Relaxed structures: Ti2NbMoC4

Shear strain was applied to Ti2NbMoC4 between [0001] and [1-100]. The strain is the decrease of the right angle between them, in hundredths of a radian. Only the atoms relaxed in the strained cells.

Ti2NbMoC4 (R3m), +6.75% shear strain between [0001] and [1-100], relaxed in PBE (VASP):
{"group": "Cm", "cell": {"a": 5.365, "b": 3.095, "c": 10.169, "beta": 96.24}, "sites": [["C", "2a", 0.0034, 0, 0.9972], ["C", "2a", 0.2497, 0, 0.7517], ["C", "2a", 0.2505, 0.5, 0.2463], ["C", "2a", 0.4971, 0, 0.5047], ["Mo", "2a", 0.3795, 0, 0.1214], ["Nb", "2a", 0.1228, 0, 0.3763], ["Ti", "2a", 0.1247, 0.5, 0.8736], ["Ti", "2a", 0.3724, 0.5, 0.6288]]}
